Relaxed structures: ZrRuSi

Shear strain was applied to ZrRuSi between [1-100] and [0001]. The strain is the decrease of the right angle between them, in hundredths of a radian. Only the atoms relaxed in the strained cells.

ZrRuSi (P-62m), relaxed in SCAN (VASP):
{"group": "P-62m", "cell": {"a": 6.646, "c": 3.686}, "sites": [["Ru", "3g", 0, 0.2435, 0.5], ["Si", "1a", 0, 0, 0], ["Si", "2d", "1/3", "2/3", 0.5], ["Zr", "3f", 0, 0.5848, 0]]}

ZrRuSi (P-62m), relaxed in MS-B86bl (VASP):
{"group": "P-62m", "cell": {"a": 6.674, "c": 3.7}, "sites": [["Ru", "3g", 0, 0.2437, 0.5], ["Si", "1a", 0, 0, 0], ["Si", "2d", "1/3", "2/3", 0.5], ["Zr", "3f", 0, 0.5852, 0]]}

ZrRuSi (P-62m), +1.2% shear strain between [1-100] and [0001], relaxed in r2SCAN (VASP):
{"group": "C2", "cell": {"a": 11.57, "b": 6.68, "c": 3.698, "beta": 90.69}, "sites": [["Ru", "2b", 0, 0.2441, 0.5], ["Ru", "4c", 0.122, 0.8779, 0.5012], ["Si", "2a", 0, 0, 0], ["Si", "4c", 0.1667, 0.5, 0.5], ["Zr", "2a", 0, 0.5854, 0], ["Zr", "4c", 0.2073, 0.2073, 0.9986]]}

ZrRuSi (P-62m), +1.2% shear strain between [1-100] and [0001], relaxed in PBEsol (VASP):
{"group": "C2", "cell": {"a": 11.5, "b": 6.64, "c": 3.675, "beta": 90.69}, "sites": [["Ru", "2b", 0, 0.244, 0.5], ["Ru", "4c", 0.122, 0.878, 0.5013], ["Si", "2a", 0, 0, 0], ["Si", "4c", 0.1667, 0.5, 0.5], ["Zr", "2a", 0, 0.5854, 0], ["Zr", "4c", 0.2073, 0.2073, 0.9986]]}

ZrRuSi (P-62m), +2.4% shear strain between [1-100] and [0001], relaxed in r2SCAN (VASP):
{"group": "C2", "cell": {"a": 11.571, "b": 6.68, "c": 3.698, "beta": 91.38}, "sites": [["Ru", "2b", 0, 0.2441, 0.5], ["Ru", "4c", 0.122, 0.8779, 0.5025], ["Si", "2a", 0, 0.0001, 0], ["Si", "4c", 0.1667, 0.4999, 0.5], ["Zr", "2a", 0, 0.5855, 0], ["Zr", "4c", 0.2073, 0.2073, 0.9973]]}

ZrRuSi (P-62m), +2.4% shear strain between [1-100] and [0001], relaxed in PBEsol (VASP):
{"group": "C2", "cell": {"a": 11.501, "b": 6.64, "c": 3.675, "beta": 91.38}, "sites": [["Ru", "2b", 0, 0.2441, 0.5], ["Ru", "4c", 0.122, 0.8779, 0.5026], ["Si", "2a", 0, 0.0002, 0], ["Si", "4c", 0.1667, 0.4999, 0.5], ["Zr", "2a", 0, 0.5856, 0], ["Zr", "4c", 0.2073, 0.2073, 0.9973]]}

ZrRuSi (P-62m), +3.6% shear strain between [1-100] and [0001], relaxed in r2SCAN (VASP):
{"group": "C2", "cell": {"a": 11.572, "b": 6.68, "c": 3.698, "beta": 92.06}, "sites": [["Ru", "2b", 0, 0.2441, 0.5], ["Ru", "4c", 0.122, 0.8778, 0.5037], ["Si", "2a", 0, 0.0003, 0], ["Si", "4c", 0.1668, 0.4998, 0.5], ["Zr", "2a", 0, 0.5857, 0], ["Zr", "4c", 0.2073, 0.2073, 0.996]]}

ZrRuSi (P-62m), +3.6% shear strain between [1-100] and [0001], relaxed in PBEsol (VASP):
{"group": "C2", "cell": {"a": 11.502, "b": 6.64, "c": 3.676, "beta": 92.06}, "sites": [["Ru", "2b", 0, 0.2441, 0.5], ["Ru", "4c", 0.122, 0.8779, 0.5039], ["Si", "2a", 0, 0.0003, 0], ["Si", "4c", 0.1668, 0.4998, 0.5], ["Zr", "2a", 0, 0.5857, 0], ["Zr", "4c", 0.2073, 0.2073, 0.9959]]}

ZrRuSi (P-62m), +3.6% shear strain between [1-100] and [0001], relaxed in SCAN (VASP):
{"group": "C2", "cell": {"a": 11.514, "b": 6.647, "c": 3.686, "beta": 92.06}, "sites": [["Ru", "2b", 0, 0.2435, 0.5], ["Ru", "4c", 0.1218, 0.8781, 0.5032], ["Si", "2a", 0, 0.0004, 0], ["Si", "4c", 0.1668, 0.4998, 0.5], ["Zr", "2a", 0, 0.5852, 0], ["Zr", "4c", 0.2076, 0.2075, 0.9955]]}

ZrRuSi (P-62m), +3.6% shear strain between [1-100] and [0001], relaxed in MS-B86bl (VASP):
{"group": "C2", "cell": {"a": 11.561, "b": 6.674, "c": 3.7, "beta": 92.06}, "sites": [["Ru", "2b", 0, 0.2437, 0.5], ["Ru", "4c", 0.1218, 0.878, 0.5036], ["Si", "2a", 0, 0.0003, 0], ["Si", "4c", 0.1668, 0.4998, 0.5], ["Zr", "2a", 0, 0.5856, 0], ["Zr", "4c", 0.2074, 0.2074, 0.996]]}
